Relaxed structures: Al5P2As3

Biaxial strain was applied to Al5P2As3 in the (0001) plane. Positive strain is tensile. Indices refer to the conventional cell of the ordered crystal (R3m). On the cubic axes of the simpler crystal in which P and As aren't told apart, (0001) is of the type {111}. The atoms and the rest of the lattice relaxed, so that the only stress is the imposed one.

Al5P2As3 (R3m), relaxed in PBE (VASP):
{"group": "R3m", "cell": {"a": 3.988, "c": 48.85}, "sites": [["Al", "3a", 0, 0, 0.2], ["Al", "3a", 0, 0, 0.4009], ["Al", "3a", 0, 0, 0.6017], ["Al", "3a", 0, 0, 0.7984], ["Al", "3a", 0, 0, 0.9992], ["As", "3a", 0, 0, 0.0499], ["As", "3a", 0, 0, 0.2507], ["As", "3a", 0, 0, 0.8491], ["P", "3a", 0, 0, 0.4497], ["P", "3a", 0, 0, 0.6505]]}

Al5P2As3 (R3m), relaxed in LDA (Quantum ESPRESSO):
{"group": "R3m", "cell": {"a": 3.927, "c": 48.092}, "sites": [["Al", "3a", 0, 0, 0.2], ["Al", "3a", 0, 0, 0.4008], ["Al", "3a", 0, 0, 0.6016], ["Al", "3a", 0, 0, 0.7984], ["Al", "3a", 0, 0, 0.9992], ["As", "3a", 0, 0, 0.0499], ["As", "3a", 0, 0, 0.2507], ["As", "3a", 0, 0, 0.8492], ["P", "3a", 0, 0, 0.4498], ["P", "3a", 0, 0, 0.6505]]}

Al5P2As3 (R3m), relaxed in PBE+D3(BJ) (CP2K):
{"group": "R3m", "cell": {"a": 3.951, "c": 48.411}, "sites": [["Al", "3a", 0, 0, 0.2], ["Al", "3a", 0, 0, 0.4009], ["Al", "3a", 0, 0, 0.6017], ["Al", "3a", 0, 0, 0.7984], ["Al", "3a", 0, 0, 0.9992], ["As", "3a", 0, 0, 0.0499], ["As", "3a", 0, 0, 0.2507], ["As", "3a", 0, 0, 0.8491], ["P", "3a", 0, 0, 0.4497], ["P", "3a", 0, 0, 0.6505]]}

Al5P2As3 (R3m), -1% biaxial strain in the (0001) plane, relaxed in PBE (VASP):
{"group": "R3m", "cell": {"a": 3.948, "c": 49.101}, "sites": [["Al", "3a", 0, 0, 0.0007], ["Al", "3a", 0, 0, 0.2015], ["Al", "3a", 0, 0, 0.3982], ["Al", "3a", 0, 0, 0.599], ["Al", "3a", 0, 0, 0.7998], ["As", "3a", 0, 0, 0.151], ["As", "3a", 0, 0, 0.7494], ["As", "3a", 0, 0, 0.9503], ["P", "3a", 0, 0, 0.3496], ["P", "3a", 0, 0, 0.5504]]}

Al5P2As3 (R3m), -1% biaxial strain in the (0001) plane, relaxed in r2SCAN (VASP):
{"group": "R3m", "cell": {"a": 3.915, "c": 48.696}, "sites": [["Al", "3a", 0, 0, 0.0006], ["Al", "3a", 0, 0, 0.2014], ["Al", "3a", 0, 0, 0.3983], ["Al", "3a", 0, 0, 0.5991], ["Al", "3a", 0, 0, 0.7998], ["As", "3a", 0, 0, 0.151], ["As", "3a", 0, 0, 0.7495], ["As", "3a", 0, 0, 0.9503], ["P", "3a", 0, 0, 0.3497], ["P", "3a", 0, 0, 0.5504]]}

Al5P2As3 (R3m), -1% biaxial strain in the (0001) plane, relaxed in PBE+D3(BJ) (CP2K):
{"group": "R3m", "cell": {"a": 3.911, "c": 48.662}, "sites": [["Al", "3a", 0, 0, 0.0007], ["Al", "3a", 0, 0, 0.2015], ["Al", "3a", 0, 0, 0.3982], ["Al", "3a", 0, 0, 0.599], ["Al", "3a", 0, 0, 0.7998], ["As", "3a", 0, 0, 0.1511], ["As", "3a", 0, 0, 0.7495], ["As", "3a", 0, 0, 0.9503], ["P", "3a", 0, 0, 0.3496], ["P", "3a", 0, 0, 0.5504]]}

Al5P2As3 (R3m), -0.5% biaxial strain in the (0001) plane, relaxed in PBE (VASP):
{"group": "R3m", "cell": {"a": 3.968, "c": 48.976}, "sites": [["Al", "3a", 0, 0, 0.2001], ["Al", "3a", 0, 0, 0.4009], ["Al", "3a", 0, 0, 0.6017], ["Al", "3a", 0, 0, 0.7984], ["Al", "3a", 0, 0, 0.9992], ["As", "3a", 0, 0, 0.0498], ["As", "3a", 0, 0, 0.2506], ["As", "3a", 0, 0, 0.849], ["P", "3a", 0, 0, 0.4496], ["P", "3a", 0, 0, 0.6505]]}

Al5P2As3 (R3m), -0.5% biaxial strain in the (0001) plane, relaxed in r2SCAN (VASP):
{"group": "R3m", "cell": {"a": 3.934, "c": 48.573}, "sites": [["Al", "3a", 0, 0, 0.0007], ["Al", "3a", 0, 0, 0.2014], ["Al", "3a", 0, 0, 0.3984], ["Al", "3a", 0, 0, 0.5991], ["Al", "3a", 0, 0, 0.7999], ["As", "3a", 0, 0, 0.1509], ["As", "3a", 0, 0, 0.7494], ["As", "3a", 0, 0, 0.9502], ["P", "3a", 0, 0, 0.3496], ["P", "3a", 0, 0, 0.5503]]}

Al5P2As3 (R3m), -0.5% biaxial strain in the (0001) plane, relaxed in PBE+D3(BJ) (CP2K):
{"group": "R3m", "cell": {"a": 3.931, "c": 48.536}, "sites": [["Al", "3a", 0, 0, 0.0008], ["Al", "3a", 0, 0, 0.2016], ["Al", "3a", 0, 0, 0.3983], ["Al", "3a", 0, 0, 0.5991], ["Al", "3a", 0, 0, 0.7999], ["As", "3a", 0, 0, 0.151], ["As", "3a", 0, 0, 0.7494], ["As", "3a", 0, 0, 0.9502], ["P", "3a", 0, 0, 0.3495], ["P", "3a", 0, 0, 0.5503]]}

Al5P2As3 (R3m), +0.5% biaxial strain in the (0001) plane, relaxed in PBE (VASP):
{"group": "R3m", "cell": {"a": 4.007, "c": 48.733}, "sites": [["Al", "3a", 0, 0, 0.1999], ["Al", "3a", 0, 0, 0.4008], ["Al", "3a", 0, 0, 0.6016], ["Al", "3a", 0, 0, 0.7983], ["Al", "3a", 0, 0, 0.9991], ["As", "3a", 0, 0, 0.05], ["As", "3a", 0, 0, 0.2508], ["As", "3a", 0, 0, 0.8492], ["P", "3a", 0, 0, 0.4498], ["P", "3a", 0, 0, 0.6506]]}

Al5P2As3 (R3m), +0.5% biaxial strain in the (0001) plane, relaxed in r2SCAN (VASP):
{"group": "R3m", "cell": {"a": 3.974, "c": 48.335}, "sites": [["Al", "3a", 0, 0, 0.1999], ["Al", "3a", 0, 0, 0.4007], ["Al", "3a", 0, 0, 0.6015], ["Al", "3a", 0, 0, 0.7984], ["Al", "3a", 0, 0, 0.9992], ["As", "3a", 0, 0, 0.05], ["As", "3a", 0, 0, 0.2507], ["As", "3a", 0, 0, 0.8493], ["P", "3a", 0, 0, 0.4498], ["P", "3a", 0, 0, 0.6505]]}

Al5P2As3 (R3m), +0.5% biaxial strain in the (0001) plane, relaxed in PBE+D3(BJ) (CP2K):
{"group": "R3m", "cell": {"a": 3.971, "c": 48.291}, "sites": [["Al", "3a", 0, 0, 0.1999], ["Al", "3a", 0, 0, 0.4008], ["Al", "3a", 0, 0, 0.6016], ["Al", "3a", 0, 0, 0.7983], ["Al", "3a", 0, 0, 0.9991], ["As", "3a", 0, 0, 0.05], ["As", "3a", 0, 0, 0.2508], ["As", "3a", 0, 0, 0.8492], ["P", "3a", 0, 0, 0.4498], ["P", "3a", 0, 0, 0.6506]]}

Al5P2As3 (R3m), +1% biaxial strain in the (0001) plane, relaxed in PBE (VASP):
{"group": "R3m", "cell": {"a": 4.027, "c": 48.615}, "sites": [["Al", "3a", 0, 0, 0.001], ["Al", "3a", 0, 0, 0.2018], ["Al", "3a", 0, 0, 0.3985], ["Al", "3a", 0, 0, 0.5993], ["Al", "3a", 0, 0, 0.8001], ["As", "3a", 0, 0, 0.1507], ["As", "3a", 0, 0, 0.7491], ["As", "3a", 0, 0, 0.9499], ["P", "3a", 0, 0, 0.3494], ["P", "3a", 0, 0, 0.5502]]}

Al5P2As3 (R3m), +1% biaxial strain in the (0001) plane, relaxed in LDA (Quantum ESPRESSO):
{"group": "R3m", "cell": {"a": 3.967, "c": 47.831}, "sites": [["Al", "3a", 0, 0, 0.0009], ["Al", "3a", 0, 0, 0.2017], ["Al", "3a", 0, 0, 0.3986], ["Al", "3a", 0, 0, 0.5994], ["Al", "3a", 0, 0, 0.8001], ["As", "3a", 0, 0, 0.1507], ["As", "3a", 0, 0, 0.7492], ["As", "3a", 0, 0, 0.9499], ["P", "3a", 0, 0, 0.3494], ["P", "3a", 0, 0, 0.5501]]}

Al5P2As3 (R3m), +1% biaxial strain in the (0001) plane, relaxed in r2SCAN (VASP):
{"group": "R3m", "cell": {"a": 3.994, "c": 48.22}, "sites": [["Al", "3a", 0, 0, 0.1999], ["Al", "3a", 0, 0, 0.4007], ["Al", "3a", 0, 0, 0.6014], ["Al", "3a", 0, 0, 0.7984], ["Al", "3a", 0, 0, 0.9991], ["As", "3a", 0, 0, 0.0501], ["As", "3a", 0, 0, 0.2508], ["As", "3a", 0, 0, 0.8493], ["P", "3a", 0, 0, 0.4498], ["P", "3a", 0, 0, 0.6506]]}

Al5P2As3 (R3m), +1% biaxial strain in the (0001) plane, relaxed in PBE+D3(BJ) (CP2K):
{"group": "R3m", "cell": {"a": 3.99, "c": 48.172}, "sites": [["Al", "3a", 0, 0, 0.001], ["Al", "3a", 0, 0, 0.2018], ["Al", "3a", 0, 0, 0.3985], ["Al", "3a", 0, 0, 0.5993], ["Al", "3a", 0, 0, 0.8001], ["As", "3a", 0, 0, 0.1507], ["As", "3a", 0, 0, 0.7491], ["As", "3a", 0, 0, 0.95], ["P", "3a", 0, 0, 0.3493], ["P", "3a", 0, 0, 0.5502]]}

Al5P2As3 (R3m), +1% biaxial strain in the (0001) plane, other dimensions held, relaxed in PBE (VASP):
{"group": "R3m", "cell": {"a": 4.027, "c": 48.845}, "sites": [["Al", "3a", 0, 0, 0.0009], ["Al", "3a", 0, 0, 0.2017], ["Al", "3a", 0, 0, 0.3984], ["Al", "3a", 0, 0, 0.5992], ["Al", "3a", 0, 0, 0.8001], ["As", "3a", 0, 0, 0.1508], ["As", "3a", 0, 0, 0.7492], ["As", "3a", 0, 0, 0.95], ["P", "3a", 0, 0, 0.3494], ["P", "3a", 0, 0, 0.5502]]}

Al5P2As3 (R3m), +1% biaxial strain in the (0001) plane, other dimensions held, relaxed in r2SCAN (VASP):
{"group": "R3m", "cell": {"a": 3.994, "c": 48.479}, "sites": [["Al", "3a", 0, 0, 0.1999], ["Al", "3a", 0, 0, 0.4007], ["Al", "3a", 0, 0, 0.6014], ["Al", "3a", 0, 0, 0.7984], ["Al", "3a", 0, 0, 0.9992], ["As", "3a", 0, 0, 0.05], ["As", "3a", 0, 0, 0.2508], ["As", "3a", 0, 0, 0.8493], ["P", "3a", 0, 0, 0.4498], ["P", "3a", 0, 0, 0.6505]]}

Al5P2As3 (R3m), +1% biaxial strain in the (0001) plane, other dimensions held, relaxed in PBE+D3(BJ) (CP2K):
{"group": "R3m", "cell": {"a": 3.99, "c": 48.414}, "sites": [["Al", "3a", 0, 0, 0.0009], ["Al", "3a", 0, 0, 0.2017], ["Al", "3a", 0, 0, 0.3984], ["Al", "3a", 0, 0, 0.5992], ["Al", "3a", 0, 0, 0.8001], ["As", "3a", 0, 0, 0.1508], ["As", "3a", 0, 0, 0.7492], ["As", "3a", 0, 0, 0.95], ["P", "3a", 0, 0, 0.3494], ["P", "3a", 0, 0, 0.5502]]}
